HfTiWN3 (I4mm)

This crystal was built from HfTiNbN3 (I4mm; itself made from HfN by substitution) by replacing Nb by W.

The geometry is from r2SCAN (our DFT code, 500 eV cutoff) under symmetry constraints. Values from PBEsol (our DFT code) follow a separate relaxation.

Computing times, on virtual CPUs of a shared AMD EPYC server
Method | k-points | One run
r2SCAN (our DFT code) | 11×11×11 | 64 s on 1 CPU
r2SCAN (VASP) | 11×11×11 | not given
PBEsol (our DFT code) | 11×11×11 | 47 s on 1 CPU
r2SCAN+SOC (our DFT code) | 11×11×11 | 2.5 min on 1 CPU
HSE06 (our DFT code) | 9×9×9 | 53 s on 6 CPUs
sX-LDA (VASP) | 10×10×10 | not given
One run is the wall time to compute the 6-atom cell from scratch, at fixed geometry with those k-points, plus any analysis of its bands, orbitals and charges, which differs between methods. sX-LDA (VASP) takes its exact exchange from every second k-point along each axis.

A machine-learned potential finds that this structure, once disturbed, distorts and gains at least 40 meV per atom. The plasma energy is the unscreened one, from the bands' slopes on the Fermi surface, which was sampled on a fine grid of its own, and not on the k-mesh. It is not the plasmon's energy, which is shifted by transitions between bands. Among metals that have been measured, Drude fits to optical data mostly come within 10% of such values for simple and noble metals. They are up to about 40% lower for transition metals and their compounds, and lower still for strongly correlated ones. The mean over directions is a root mean square, and can be far from the value in any one direction: here the values in the basal plane and along c differ by a factor of up to 6.9. In so anisotropic a metal, the value for the direction that conducts least is rough, and can be off twofold or more. Spin-orbit coupling can matter with Hf and W: in tests on metals with 5d elements, it lowered the plasma energy by 5% typically and 17% at most. The product ρλ of resistivity and mean free path follows from the Fermi surface alone, which was sampled on a fine grid of its own, and not on the k-mesh. It assumes one mean free path λ for all electrons, and gives neither ρ nor λ by itself. The smaller it is, the less resistivity a thin film's or wire's surfaces add. As a guide to real films it is rough: among metals that have been measured, fits to resistivity against thickness match it for some, and are larger for most, at times tenfold. The mean over directions is a harmonic one, and can be far from the value in any one direction: here the values in the basal plane and along c differ more than tenfold. Spin-orbit coupling can matter with Hf and W: in tests on W and Pt, it raised ρλ by 10 to 25%.

data_HfTiWN3
_symmetry_space_group_name_H-M 'I4mm'
_symmetry_Int_Tables_number 107
_cell_length_a 3.081
_cell_length_b 3.081
_cell_length_c 13.373
_cell_angle_alpha 90
_cell_angle_beta 90
_cell_angle_gamma 90
loop_
_atom_site_label
_atom_site_fract_x
_atom_site_fract_y
_atom_site_fract_z
N1 0 0 0.1615
N2 0 0 0.8384
N3 0 0 0.5029
Ti1 0 0 0.3193
W1 0 0 0.6813
Hf1 0 0 0.9967

At 0 K, the machine-learned potential MACE-MPA-0 finds it unstable, with imaginary vibration in a supercell of 24 atoms (down to 86i cm⁻¹).

Property | r2SCAN | PBEsol
Formation energy (eV/atom) | −1.241 | −1.259
Volume per atom (Å³) | 10.58 | 10.36
Drude plasma energy (mean over directions), in eV | 7.07 | 7.33
Resistivity times mean free path, ρλ (mean over directions), in 10⁻¹⁶ Ω m² | 7.66 | 6.86

It has no band gap in r2SCAN, and the states at the Fermi level are mainly W d and Ti d. It has none in HSE06 or sX-LDA either.